Relaxed structures: Zn4GeSiO8

In Zn4GeSiO8, every Ge atom was replaced by Sn or Hf. Each began in the structure of Zn4GeSiO8, and the atoms and the lattice relaxed within its symmetry.

Zn4GeSiO8 (I-4), relaxed in r2SCAN (VASP):
{"group": "I-4", "cell": {"a": 7.075, "c": 6.568}, "sites": [["Ge", "2b", 0, 0, 0.5], ["O", "8g", 0.0161, 0.7945, 0.3507], ["O", "8g", 0.0167, 0.6934, 0.8875], ["Si", "2d", 0, 0.5, 0.75], ["Zn", "8g", 0.1518, 0.2487, 0.1184]]}

Zn4SnSiO8 (I-4), relaxed in r2SCAN (VASP):
{"group": "I-4", "cell": {"a": 7.158, "c": 6.773}, "sites": [["O", "8g", 0.0222, 0.7778, 0.3372], ["O", "8g", 0.0232, 0.6933, 0.8816], ["Si", "2d", 0, 0.5, 0.75], ["Sn", "2b", 0, 0, 0.5], ["Zn", "8g", 0.1405, 0.2499, 0.1105]]}

Zn4HfSiO8 (I-4), relaxed in r2SCAN (VASP):
{"group": "I-4", "cell": {"a": 7.154, "c": 6.799}, "sites": [["Hf", "2b", 0, 0, 0.5], ["O", "8g", 0.0235, 0.78, 0.337], ["O", "8g", 0.0254, 0.6932, 0.8813], ["Si", "2d", 0, 0.5, 0.75], ["Zn", "8g", 0.1368, 0.253, 0.1114]]}

Zn4SnSiO8 (I-4), held on the lattice of Zn4GeSiO8, relaxed in r2SCAN (VASP):
{"group": "I-4", "cell": {"a": 7.075, "c": 6.569}, "sites": [["O", "8g", 0.0116, 0.7687, 0.3451], ["O", "8g", 0.0159, 0.7, 0.8761], ["Si", "2d", 0, 0.5, 0.75], ["Sn", "2b", 0, 0, 0.5], ["Zn", "8g", 0.148, 0.2488, 0.1094]]}

Zn4SnSiO8 (I-4), held on the lattice of Zn4GeSiO8, relaxed in PBEsol (GPAW):
{"group": "I-4", "cell": {"a": 7.084, "c": 6.553}, "sites": [["O", "8g", 0.01, 0.7668, 0.348], ["O", "8g", 0.0149, 0.7033, 0.8758], ["Si", "2d", 0, 0.5, 0.75], ["Sn", "2b", 0, 0, 0.5], ["Zn", "8g", 0.1485, 0.2492, 0.1107]]}
